Relaxed structures: NbCo2

In NbCo2, a fraction x of the Nb atoms was replaced by Mo. Every composition used one cell of 12 atoms with 4 of these sites, and the atoms and the lattice relaxed.

NbCo2 (I41/amd), relaxed in PBE:
{"group": "I4_1/amd", "origin": 2, "cell": {"a": 4.757, "c": 6.727}, "sites": [["Co", "8c", 0, 0, 0], ["Nb", "4b", 0, 0.25, 0.375]]}

NbMoCo4 (F-43m), spin-polarized, relaxed in PBE:
{"group": "F-43m", "cell": {"a": 6.682}, "sites": [["Co", "16e", 0.1247, 0.1247, 0.6247], ["Mo", "4c", 0.25, 0.25, 0.25], ["Nb", "4a", 0, 0, 0]]}
